Relaxed structures: Sr2AgAuCu2Si4

In Sr2AgAuCu2Si4, every Cu atom was replaced by Co, Ni or Pd. Each began in the structure of Sr2AgAuCu2Si4, and the atoms and the lattice relaxed within its symmetry.

Sr2AgAuCu2Si4 (C222), relaxed in r2SCAN (our DFT code):
{"group": "C222", "cell": {"a": 6.06, "b": 10.145, "c": 6.075}, "sites": [["Ag", "2b", 0, 0.5, 0], ["Au", "2d", 0, 0, 0.5], ["Cu", "2a", 0, 0, 0], ["Cu", "2c", 0, 0.5, 0.5], ["Si", "8l", 0.2486, 0.1321, 0.2538], ["Sr", "4k", 0.25, 0.25, 0.7513]]}

Sr2AgAuCu2Si4 (C222), relaxed in r2SCAN+rVV10 (our DFT code):
{"group": "C222", "cell": {"a": 6.032, "b": 10.119, "c": 6.048}, "sites": [["Ag", "2b", 0, 0.5, 0], ["Au", "2d", 0, 0, 0.5], ["Cu", "2a", 0, 0, 0], ["Cu", "2c", 0, 0.5, 0.5], ["Si", "8l", 0.2487, 0.1321, 0.2537], ["Sr", "4k", 0.25, 0.25, 0.7513]]}

Sr2AgAuCu2Si4 (C222), relaxed in MS1 (VASP):
{"group": "C222", "cell": {"a": 6.049, "b": 10.099, "c": 6.068}, "sites": [["Ag", "2b", 0, 0.5, 0], ["Au", "2d", 0, 0, 0.5], ["Cu", "2a", 0, 0, 0], ["Cu", "2c", 0, 0.5, 0.5], ["Si", "8l", 0.2487, 0.1312, 0.2541], ["Sr", "4k", 0.25, 0.25, 0.7512]]}

Sr2AgAuCu2Si4 (C222), relaxed in HSEsol (our DFT code):
{"group": "C222", "cell": {"a": 6.007, "b": 10.094, "c": 6.023}, "sites": [["Ag", "2b", 0, 0.5, 0], ["Au", "2d", 0, 0, 0.5], ["Cu", "2a", 0, 0, 0], ["Cu", "2c", 0, 0.5, 0.5], ["Si", "8l", 0.2486, 0.1329, 0.2542], ["Sr", "4k", 0.25, 0.25, 0.7514]]}

Sr2AgAuCo2Si4 (C222), spin-polarized, relaxed in PBEsol (our DFT code):
{"group": "C222", "cell": {"a": 5.898, "b": 10.118, "c": 5.888}, "sites": [["Ag", "2b", 0, 0.5, 0], ["Au", "2d", 0, 0, 0.5], ["Co", "2a", 0, 0, 0], ["Co", "2c", 0, 0.5, 0.5], ["Si", "8l", 0.2499, 0.3736, 0.2514], ["Sr", "4k", 0.25, 0.25, 0.7506]]}

Sr2AgAuCo2Si4 (C222), spin-polarized, relaxed in r2SCAN+rVV10 (our DFT code):
{"group": "C222", "cell": {"a": 5.964, "b": 10.129, "c": 5.968}, "sites": [["Ag", "2b", 0, 0.5, 0], ["Au", "2d", 0, 0, 0.5], ["Co", "2a", 0, 0, 0], ["Co", "2c", 0, 0.5, 0.5], ["Si", "8l", 0.249, 0.1275, 0.2525], ["Sr", "4k", 0.25, 0.25, 0.7509]]}

Sr2AgAuCo2Si4 (C222), spin-polarized, relaxed in HSEsol (our DFT code):
{"group": "C222", "cell": {"a": 5.995, "b": 10.117, "c": 6.0}, "sites": [["Ag", "2b", 0, 0.5, 0], ["Au", "2d", 0, 0, 0.5], ["Co", "2a", 0, 0, 0], ["Co", "2c", 0, 0.5, 0.5], ["Si", "8l", 0.2487, 0.1306, 0.2534], ["Sr", "4k", 0.25, 0.25, 0.7509]]}

Sr2AgAuNi2Si4 (C222), relaxed in PBEsol (our DFT code):
{"group": "C222", "cell": {"a": 5.974, "b": 9.949, "c": 5.962}, "sites": [["Ag", "2b", 0, 0.5, 0], ["Au", "2d", 0, 0, 0.5], ["Ni", "2a", 0, 0, 0], ["Ni", "2c", 0, 0.5, 0.5], ["Si", "8l", 0.2492, 0.1265, 0.2519], ["Sr", "4k", 0.25, 0.25, 0.7508]]}

Sr2AgAuNi2Si4 (C222), relaxed in r2SCAN+rVV10 (our DFT code):
{"group": "C222", "cell": {"a": 6.009, "b": 9.969, "c": 5.995}, "sites": [["Ag", "2b", 0, 0.5, 0], ["Au", "2d", 0, 0, 0.5], ["Ni", "2a", 0, 0, 0], ["Ni", "2c", 0, 0.5, 0.5], ["Si", "8l", 0.2488, 0.1266, 0.2526], ["Sr", "4k", 0.25, 0.25, 0.7511]]}

Sr2AgAuNi2Si4 (C222), relaxed in HSEsol (our DFT code):
{"group": "C222", "cell": {"a": 6.011, "b": 9.819, "c": 5.984}, "sites": [["Ag", "2b", 0, 0.5, 0], ["Au", "2d", 0, 0, 0.5], ["Ni", "2a", 0, 0, 0], ["Ni", "2c", 0, 0.5, 0.5], ["Si", "8l", 0.2476, 0.1256, 0.2523], ["Sr", "4k", 0.25, 0.25, 0.751]]}

Sr2AgAuPd2Si4 (C222), relaxed in PBEsol (our DFT code):
{"group": "C222", "cell": {"a": 6.125, "b": 9.98, "c": 6.121}, "sites": [["Ag", "2b", 0, 0.5, 0], ["Au", "2d", 0, 0, 0.5], ["Pd", "2a", 0, 0, 0], ["Pd", "2c", 0, 0.5, 0.5], ["Si", "8l", 0.2479, 0.1295, 0.2528], ["Sr", "4k", 0.25, 0.25, 0.7509]]}

Sr2AgAuPd2Si4 (C222), relaxed in r2SCAN+rVV10 (our DFT code):
{"group": "C222", "cell": {"a": 6.16, "b": 9.998, "c": 6.155}, "sites": [["Ag", "2b", 0, 0.5, 0], ["Au", "2d", 0, 0, 0.5], ["Pd", "2a", 0, 0, 0], ["Pd", "2c", 0, 0.5, 0.5], ["Si", "8l", 0.2471, 0.1302, 0.2536], ["Sr", "4k", 0.25, 0.25, 0.7513]]}

Sr2AgAuPd2Si4 (C222), relaxed in MS1 (VASP):
{"group": "C222", "cell": {"a": 6.188, "b": 9.97, "c": 6.176}, "sites": [["Ag", "2b", 0, 0.5, 0], ["Au", "2d", 0, 0, 0.5], ["Pd", "2a", 0, 0, 0], ["Pd", "2c", 0, 0.5, 0.5], ["Si", "8l", 0.2472, 0.1285, 0.2538], ["Sr", "4k", 0.25, 0.25, 0.7511]]}

Sr2AgAuPd2Si4 (C222), relaxed in HSEsol (our DFT code):
{"group": "C222", "cell": {"a": 6.145, "b": 9.904, "c": 6.133}, "sites": [["Ag", "2b", 0, 0.5, 0], ["Au", "2d", 0, 0, 0.5], ["Pd", "2a", 0, 0, 0], ["Pd", "2c", 0, 0.5, 0.5], ["Si", "8l", 0.2463, 0.1295, 0.2537], ["Sr", "4k", 0.25, 0.25, 0.7513]]}

Sr2AgAuPd2Si4 (C222), relaxed in HSE06 (our DFT code):
{"group": "C222", "cell": {"a": 6.213, "b": 9.959, "c": 6.206}, "sites": [["Ag", "2b", 0, 0.5, 0], ["Au", "2d", 0, 0, 0.5], ["Pd", "2a", 0, 0, 0], ["Pd", "2c", 0, 0.5, 0.5], ["Si", "8l", 0.2457, 0.1298, 0.2543], ["Sr", "4k", 0.25, 0.25, 0.7515]]}
